Relaxed structures: BaGe

A uniaxial stress strained BaGe along [100]. Positive strain is tensile. The atoms and the rest of the lattice relaxed, so that the only stress is the imposed one.

BaGe (Cmcm), relaxed in PBE (VASP):
{"group": "Cmcm", "cell": {"a": 5.096, "b": 12.231, "c": 4.348}, "sites": [["Ba", "4c", 0, 0.1371, 0.75], ["Ge", "4c", 0, 0.4358, 0.75]]}

BaGe (Cmcm), -2% uniaxial strain along [100], relaxed in PBE (VASP):
{"group": "Cmcm", "cell": {"a": 4.994, "b": 12.347, "c": 4.363}, "sites": [["Ba", "4c", 0, 0.1373, 0.75], ["Ge", "4c", 0, 0.4365, 0.75]]}

BaGe (Cmcm), -1% uniaxial strain along [100], relaxed in PBE (VASP):
{"group": "Cmcm", "cell": {"a": 5.045, "b": 12.288, "c": 4.355}, "sites": [["Ba", "4c", 0, 0.1371, 0.75], ["Ge", "4c", 0, 0.4361, 0.75]]}

BaGe (Cmcm), +1% uniaxial strain along [100], relaxed in PBE (VASP):
{"group": "Cmcm", "cell": {"a": 5.147, "b": 12.177, "c": 4.341}, "sites": [["Ba", "4c", 0, 0.137, 0.75], ["Ge", "4c", 0, 0.4354, 0.75]]}

BaGe (Cmcm), +2% uniaxial strain along [100], relaxed in PBE (VASP):
{"group": "Cmcm", "cell": {"a": 5.198, "b": 12.127, "c": 4.333}, "sites": [["Ba", "4c", 0, 0.137, 0.75], ["Ge", "4c", 0, 0.4351, 0.75]]}

BaGe (Cmcm), +2% uniaxial strain along [100], other dimensions held, relaxed in PBE (VASP):
{"group": "Cmcm", "cell": {"a": 5.198, "b": 12.23, "c": 4.348}, "sites": [["Ba", "4c", 0, 0.1365, 0.75], ["Ge", "4c", 0, 0.4355, 0.75]]}
